Crystal record: BaMg2AuAg (I4mm)

The starting structure is a calculated one from the Open Quantum Materials Database.

How was it computed?
The geometry is from r2SCAN (our DFT code, 500 eV cutoff) under symmetry constraints. Values from PBEsol (our DFT code) and the machine-learned potential PET-OMAD-S follow a separate relaxation.

Computing times, on virtual CPUs of a shared AMD EPYC server
Method | k-points | One run
r2SCAN (our DFT code) | 8×8×8 | 73 s on 1 CPU
r2SCAN (VASP) | 8×8×8 | not given
PBEsol (our DFT code) | 8×8×8 | 41 s on 1 CPU
mBEEF (VASP) | 8×8×8 | not given
r2SCAN+SOC (our DFT code) | 8×8×8 | 93 s on 2 CPUs
HSE06 (our DFT code) | 8×8×8 | 2.1 min on 8 CPUs
HSEsol (our DFT code) | 8×8×8 | 2.1 min on 8 CPUs
PET-OMAD-S | n/a | under 1 s on 1 CPU
One run is the wall time to compute the 5-atom cell from scratch, at fixed geometry with those k-points, plus any analysis of its bands, orbitals and charges, which differs between methods.

The density of states is a broadened average over interpolated bands, and can be 20% or more from the value at the Fermi level itself.

Where are the atoms?
data_BaMg2AuAg
_symmetry_space_group_name_H-M 'I4mm'
_symmetry_Int_Tables_number 107
_cell_length_a 4.497
_cell_length_b 4.497
_cell_length_c 12.782
_cell_angle_alpha 90
_cell_angle_beta 90
_cell_angle_gamma 90
loop_
_atom_site_label
_atom_site_fract_x
_atom_site_fract_y
_atom_site_fract_z
Mg1 0 0.5 0.2556
Ag1 0 0 0.6172
Ba1 0 0 0.9999
Au1 0 0 0.3838

What does the calculation predict?
Property | r2SCAN | PBEsol | PET-OMAD-S
Formation energy (eV/atom) | −0.432 | −0.410 | −0.389
Volume per atom (Å³) | 25.85 | 24.99 | 25.02
Bulk modulus (GPa) | n/a | 46 | 42
Density of states at E_F (states/eV per atom) | 0.48 | 0.51 | n/a
Shear modulus (GPa) | n/a | 17 | 16
Debye temperature from elasticity (K) | n/a | 184 | 177
Highest phonon at Γ (cm⁻¹) | n/a | 246 | 238

It has no band gap in r2SCAN. It has none in HSE06 or HSEsol either.

What is known of its stability?
At 0 K, PBEsol finds no imaginary vibration at the zone centre.